Relaxed structures: Hf3TiN4

One point defect at a time was put into Hf3TiN4: N vacancy (next to 4 Hf and 2 Ti); N vacancy (next to 5 Hf and 1 Ti); Ti vacancy. The perfect cell has 32 atoms. Its lattice was held, and the atoms relaxed.

A neutral N vacancy (next to 4 Hf and 2 Ti) in Hf3TiN4 (Cmmm), 32-atom cell, relaxed in r2SCAN (VASP):
{"group": "Fmm2", "cell": {"a": 6.323, "b": 17.831, "c": 12.575}, "sites": [["Hf", "8b", 0.25, 0.25, 0.2515], ["Hf", "8c", 0, 0.1238, 0.1245], ["Hf", "8c", 0, 0.1239, 0.8751], ["Hf", "8c", 0, 0.124, 0.6253], ["Hf", "8c", 0, 0.1263, 0.3763], ["Hf", "8d", 0.2477, 0, 0.0013], ["N", "4a", 0, 0, 0.1279], ["N", "4a", 0, 0, 0.6272], ["N", "4a", 0, 0, 0.8735], ["N", "8c", 0, 0.2498, 0.8764], ["N", "8c", 0, 0.25, 0.1245], ["N", "16e", 0.2486, 0.1269, 0.001], ["N", "16e", 0.2494, 0.125, 0.2496], ["Ti", "8b", 0.25, 0.25, 0.4964], ["Ti", "8d", 0.2375, 0, 0.7467]]}

A neutral N vacancy (next to 4 Hf and 2 Ti) in Hf3TiN4 (Cmmm), 32-atom cell, relaxed in PBEsol (VASP):
{"group": "Fmm2", "cell": {"a": 6.286, "b": 17.731, "c": 12.503}, "sites": [["Hf", "8b", 0.25, 0.25, 0.2489], ["Hf", "8c", 0, 0.1241, 0.8752], ["Hf", "8c", 0, 0.1243, 0.125], ["Hf", "8c", 0, 0.1244, 0.3746], ["Hf", "8c", 0, 0.1271, 0.6239], ["Hf", "8d", 0.2461, 0, 0.9976], ["N", "4a", 0, 0, 0.1274], ["N", "4a", 0, 0, 0.373], ["N", "4a", 0, 0, 0.8707], ["N", "8c", 0, 0.2499, 0.1226], ["N", "8c", 0, 0.25, 0.3767], ["N", "16e", 0.249, 0.124, 0.7499], ["N", "16e", 0.2493, 0.1268, 0.9994], ["Ti", "8b", 0.25, 0.25, 0.003], ["Ti", "8d", 0.2358, 0, 0.2548]]}

A neutral N vacancy (next to 5 Hf and 1 Ti) in Hf3TiN4 (Cmmm), 32-atom cell, relaxed in r2SCAN (VASP):
{"group": "Fmm2", "cell": {"a": 6.323, "b": 12.575, "c": 17.831}, "sites": [["Hf", "4a", 0, 0, 0.2516], ["Hf", "4a", 0, 0, 0.7502], ["Hf", "8c", 0, 0.2489, 0.498], ["Hf", "16e", 0.2469, 0.1258, 0.3748], ["Hf", "16e", 0.2499, 0.1243, 0.6248], ["N", "4a", 0, 0, 0.1257], ["N", "4a", 0, 0, 0.3758], ["N", "4a", 0, 0, 0.6241], ["N", "8c", 0, 0.2487, 0.3738], ["N", "8c", 0, 0.2498, 0.1252], ["N", "16e", 0.2492, 0.1244, 0.0007], ["N", "16e", 0.2493, 0.1271, 0.2488], ["Ti", "4a", 0, 0, 0.0023], ["Ti", "4a", 0, 0, 0.4978], ["Ti", "8c", 0, 0.2476, 0.2528]]}

A neutral N vacancy (next to 5 Hf and 1 Ti) in Hf3TiN4 (Cmmm), 32-atom cell, relaxed in PBEsol (VASP):
{"group": "Fmm2", "cell": {"a": 6.286, "b": 12.503, "c": 17.731}, "sites": [["Hf", "4a", 0, 0, 0.2491], ["Hf", "4a", 0, 0, 0.7511], ["Hf", "8c", 0, 0.2489, 0.0015], ["Hf", "16e", 0.246, 0.1264, 0.1252], ["Hf", "16e", 0.25, 0.1245, 0.8752], ["N", "4a", 0, 0, 0.1238], ["N", "4a", 0, 0, 0.3748], ["N", "4a", 0, 0, 0.8764], ["N", "8c", 0, 0.2492, 0.1266], ["N", "8c", 0, 0.2498, 0.3742], ["N", "16e", 0.2485, 0.123, 0.4997], ["N", "16e", 0.2499, 0.1276, 0.7507], ["Ti", "4a", 0, 0, 0.0014], ["Ti", "4a", 0, 0, 0.4956], ["Ti", "8c", 0, 0.2479, 0.2478]]}

A neutral Ti vacancy in Hf3TiN4 (Cmmm), 32-atom cell, relaxed in r2SCAN (VASP):
{"group": "Fmmm", "cell": {"a": 6.323, "b": 12.575, "c": 17.831}, "sites": [["Hf", "8h", 0, 0.24, 0], ["Hf", "8i", 0, 0, 0.2525], ["Hf", "32p", 0.2482, 0.1237, 0.1223], ["N", "8i", 0, 0, 0.13], ["N", "8i", 0, 0, 0.377], ["N", "16k", 0.25, 0.1252, 0.25], ["N", "16m", 0, 0.25, 0.1251], ["N", "16o", 0.2354, 0.1283, 0.5], ["Ti", "4b", 0, 0, 0.5], ["Ti", "8c", 0, 0.25, 0.25]]}

A neutral Ti vacancy in Hf3TiN4 (Cmmm), 32-atom cell, relaxed in PBEsol (VASP):
{"group": "Fmmm", "cell": {"a": 6.286, "b": 12.503, "c": 17.731}, "sites": [["Hf", "8h", 0, 0.2403, 0.5], ["Hf", "8i", 0, 0, 0.2475], ["Hf", "32p", 0.2483, 0.1237, 0.3774], ["N", "8i", 0, 0, 0.1223], ["N", "8i", 0, 0, 0.3706], ["N", "16k", 0.25, 0.1263, 0.25], ["N", "16m", 0, 0.25, 0.1256], ["N", "16o", 0.2356, 0.1273, 0], ["Ti", "4a", 0, 0, 0], ["Ti", "8c", 0, 0.25, 0.25]]}
